Computed properties of C7Cl5N (Pc)

This crystal was built from C7H5N (Pc) by replacing H by Cl.

We optimised the atoms and lattice with plane-wave HSE06+D3 in VASP, keeping the symmetry. We then ran G0W0@r2SCAN (VASP) on the result. For comparison we relaxed it with r2SCAN+D3(BJ) (our DFT code).

Computing times, on virtual CPUs of a shared AMD EPYC server
Method | k-points | One run
HSE06+D3 (VASP) | 4×3×1 | not given
r2SCAN+D3(BJ) (our DFT code) | 4×3×1 | 59 s on 1 CPU
rSCAN (VASP) | 4×3×1 | not given
MVS (VASP) | 4×3×1 | not given
HISS (our DFT code) | 4×3×1 | 2.2 min on 2 CPUs
G0W0@r2SCAN (VASP) | 4×2×1 | not given
G0W0+BSE (VASP) | 4×3×1 | not given
One run is the wall time to compute the 26-atom cell from scratch, at fixed geometry with those k-points, plus any analysis of its bands, orbitals and charges, which differs between methods. Semilocal runs correct the energies, forces and stresses of HSE06+D3 (VASP) and HISS (our DFT code) for a coarse k-mesh, and a single run's time leaves them out. The time of a method with +BSE in its name includes its semilocal bands and screening, but not the run whose gap it borrows.

An atom moved by 1.2 Å as the cell relaxed, so its bonds may not be those that it was built with. The cell's proportions changed by 38% as it relaxed. The G0W0@r2SCAN gap is rough, as its basis and k-mesh aren't fully converged. The formation energy's elemental references include diamond-cubic C. HSE06+D3 (VASP): In tests on layered crystals, this functional mostly had a layer's own lattice within 1%, but put the layers 2 to 3% too far apart. The HSE06+D3 k-mesh is coarse, which can put its gap about 0.05 eV off.

data_C7Cl5N
_symmetry_space_group_name_H-M 'Pc'
_symmetry_Int_Tables_number 7
_cell_length_a 3.969
_cell_length_b 7.907
_cell_length_c 16.656
_cell_angle_alpha 90
_cell_angle_beta 101.67
_cell_angle_gamma 90
loop_
_atom_site_label
_atom_site_fract_x
_atom_site_fract_y
_atom_site_fract_z
Cl1 0.3198 0.4933 0.0336
Cl2 0.0976 0.1014 0.7762
Cl3 0.7929 0.1647 0.1434
Cl4 0.7657 0.0738 0.9588
Cl5 0.6638 0.3624 0.3381
C1 0.1772 0.6779 0.0679
C2 0.2054 0.7022 0.1526
C3 0.0801 0.1428 0.6759
C4 0.9415 0.0233 0.6167
C5 0.9321 0.0653 0.5348
C6 0.3538 0.5819 0.2116
C7 0.4855 0.4866 0.2654
N1 0.0462 0.2102 0.5119

Property | HSE06+D3 | G0W0@r2SCAN | r2SCAN+D3(BJ)
Band gap (eV) | 4.04 | 5.45 | 3.17
Formation energy (eV/atom) | n/a | n/a | 0.073
Volume per atom (Å³) | 19.69 | n/a | 18.16
Harmonic-mean electron mass (m_e) | n/a | n/a | 2.629

Excitons were added by the Bethe-Salpeter equation (G0W0+BSE, in VASP), on PBEsol bands moved rigidly to the gap of G0W0@r2SCAN. In tests, such excitons' binding energies lay up to 35% above those of published calculations. The ions are held still. In a polar crystal their screening weakens the real binding, at times severalfold if it is well under 1 eV. The equation's k-mesh and limited bands can put its refractive index 5% off, or 10% near the absorption edge. Too narrow a borrowed gap puts the excitons too low by as much, and an index too high. In G0W0+BSE, the lowest direct exciton's binding energy is 1.61 eV, the lowest bright exciton's energy is 4.06 eV and the mean refractive index at 589 nm is 1.84. The binding energy counts from the smallest direct gap, and that exciton is dark or weak.

At 0 K, rVV10 in our DFT code finds no imaginary vibration at the zone centre. In r2SCAN+D3(BJ) it is unstable against its elements.